Crystal record: PdSiTe (Pca21)

PdSiTe was built from PtSiS (Pca21) by replacing Pt by Pd, then replacing S by Te.

How was it computed?
Structure relaxed by r2SCAN in the program VASP. Relaxed separately: PBEsol (VASP) and the machine-learned potential PET-MAD-S 1.6.

Computing times, on virtual CPUs of a shared AMD EPYC server
Method | k-points | One run
r2SCAN (VASP) | 6×6×6 | 4.6 min on 4 CPUs
PBEsol (VASP) | 6×6×6 | 3.6 min on 2 CPUs
SCAN (VASP) | 6×6×6 | 6.2 min on 4 CPUs
HSE06 (VASP) | 3×3×3 | 4.4 min on 16 CPUs
HSE12 (VASP) | 3×3×3 | 6.1 min on 16 CPUs
PET-MAD-S 1.6 | n/a | under 1 s on 1 CPU
One run is the wall time to compute the 12-atom cell from scratch, at fixed geometry with those k-points, plus any analysis of its bands, orbitals and charges, which differs between methods.

The density of states is a broadened average over interpolated bands, and can be 20% or more from the value at the Fermi level itself.

Where are the atoms?
{"space_group": "Pca21 (No. 29)", "abc_angstrom": [6.207, 6.322, 6.185], "angles": [90, 90, 90], "sites": [["Si", "4a", 0.1196, 0.1155, 0.3748], ["Te", "4a", 0.12, 0.6406, 0.1141], ["Pd", "4a", 0.0235, 0.2206, 0.0039]]}

What does the calculation predict?
Property | Method and value
Formation energy (eV/atom) | r2SCAN gives −0.291, PBEsol gives −0.356, PET-MAD-S 1.6 gives −0.276
Volume per atom (Å³) | r2SCAN gives 20.23, PBEsol gives 19.61, PET-MAD-S 1.6 gives 20.28
Bulk modulus (GPa) | r2SCAN gives 102, PBEsol gives 113, PET-MAD-S 1.6 gives 100
Density of states within 0.4 eV of E_F (states/eV per atom) | r2SCAN gives 0.18, PBEsol gives 0.20
Shear modulus (GPa) | r2SCAN gives 54, PBEsol gives 52, PET-MAD-S 1.6 gives 50
Debye temperature from elasticity (K) | r2SCAN gives 334, PBEsol gives 326, PET-MAD-S 1.6 gives 321

It has no band gap in r2SCAN, and the states at the Fermi level are mainly Te p and Pd d.

What is known of its stability?
At 0 K, PBEsol finds no imaginary vibration at the zone centre.